Monoclinic MnVSi from first principles

MnVSi was built from MnFeSi (P3m1) by replacing Fe by V.

The geometry is from PBEsol (420 eV cutoff) under symmetry constraints. Values from the machine-learned potential PET-OMat-S follow a separate relaxation.

Computing times, on virtual CPUs of a shared AMD EPYC server
Method | k-points | One run
PBEsol | 9×9×9 | 98 s on 6 CPUs
PET-OMat-S | n/a | under 1 s on 1 CPU
PBEsol+DMFT (w2dynamics) | 10×10×8 | not given
One run is the wall time to compute the 12-atom cell from scratch, at fixed geometry with those k-points, plus any analysis of its bands, orbitals and charges, which differs between methods. DMFT's k-points and times are for primitive cells, which can have fewer atoms, and one run covers its bands and all the iterations of its loop.

The cell's proportions changed by 52% as it relaxed. The formation energy's elemental references include antiferromagnetic fcc Mn. Bulk MnVSi was computed with one antiparallel order, which can lower its symmetry. At its relaxed geometry under PBEsol, the parallel order ends within 15 meV per magnetic atom, so the true order is left open.

The crystal is monoclinic (Cm). Its primitive cell in extended XYZ format, in Å:
12
Lattice="-3.7318 0 0 1.8659 -2.9759 -4.1887 1.8659 -5.0063 5.6431" pbc="T T T"
Si -1.866 -0.918 -1.266
Si 1.866 -7.105 2.684
Si 0 -4.91 -0.538
Si 0 -3.114 1.957
Mn -1.866 -4.958 5.577
Mn 0 -5.508 1.923
Mn -1.866 -3.944 0.661
Mn -1.866 -1.517 1.195
V 1.866 -3.558 -1.834
V 0 -2.376 -0.406
V 1.866 -4.572 3.082
V 1.866 -6.368 0.321

Property | Method and value
Formation energy (eV/atom) | PET-OMat-S gives −0.359
Volume per atom (Å³) | PET-OMat-S gives 12.33
Bulk modulus (GPa) | PET-OMat-S gives 149

r2SCAN in a DFT program has no result, as it relaxes the crystal to another structure. The hybrid HSE06 in a DFT program has no result, as its electronic state failed the program's own checks. Dynamical mean-field theory (PBEsol+DMFT in w2dynamics; U = 6 eV and J = 0.76 eV on Mn d; U = 4.9 eV and J = 0.64 eV on V d) describes the paramagnet at 600 K. Such results depend on U and J. The paramagnet is a Fermi liquid. It has a mass enhancement of 1.6 and unscreened d moments of up to 0.7 μB.

At 0 K, PET-OMat-S finds no imaginary vibration at the zone centre.